Crystal record: LiNaTaNbSe6 (Amm2)

This crystal was derived from KNaTa2O6 (Amm2; itself made from KNbO3 by substitution) by replacing K by Li, then replacing O by Se, then making a 2 + 2 superlattice of Ta and Nb (100) planes (on the ordered crystal's own axes).

VASP relaxed the cell in r2SCAN, with PBE PAW potentials (Li_sv, Na_pv, Se, Nb_sv, Ta_pv), a 520 eV cutoff, Gaussian smearing of 0.02 eV. That geometry also served for the hybrid HSE06@PBE (GPAW). A copy was also relaxed with PBEsol (GPAW).

Computing times, on virtual CPUs of a shared Intel Xeon server
Method | k-points | One run
r2SCAN (VASP) | 3×3×1 | not given
r2SCAN (GPAW) | 3×3×1 | 7.5 min on 8 CPUs
PBEsol (GPAW) | 3×3×1 | 5.6 min on 2 CPUs
HSE06@PBE (GPAW) | 2×2×1 | 76 s on 6 CPUs
One run is the wall time to compute the 20-atom cell from scratch, at fixed geometry with those k-points, plus any analysis of its bands, orbitals and charges, which differs between methods.

A machine-learned potential finds that this structure, once disturbed, distorts and gains at least 37 meV per atom.

{"space_group": "Amm2 (No. 38)", "abc_angstrom": [16.144, 7.412, 11.528], "angles": [90, 90, 90], "sites": [["Se", "8f", 0.3725, 0.2474, 0.338], ["Se", "8f", 0.1271, 0.2474, 0.3368], ["Se", "2a", 0, 0, 0.0825], ["Se", "2b", 0.5, 0, 0.0838], ["Se", "4c", 0.2487, 0, 0.0874], ["Na", "2a", 0, 0, 0.4349], ["Na", "2b", 0.5, 0, 0.437], ["Li", "4c", 0.248, 0, 0.3421], ["Nb", "4c", 0.3737, 0, 0.9594], ["Ta", "4c", 0.126, 0, 0.9583]]}

Method | Band gap (eV) | Formation energy (eV/atom) | Volume per atom (Å³) | Harmonic-mean electron mass (m_e)
r2SCAN | 1.04 | −0.848 | 34.49 | 0.926
HSE06@PBE | 1.79 | n/a | n/a | n/a
PBEsol | 0.65 | −0.609 | 32.04 | 0.665

In r2SCAN the gap is indirect; the valence edge is mainly Se p; the conduction edge is mainly Nb d and Ta d.

At 0 K, the machine-learned potential PET-OMat-S finds a vibration that is very soft or unstable.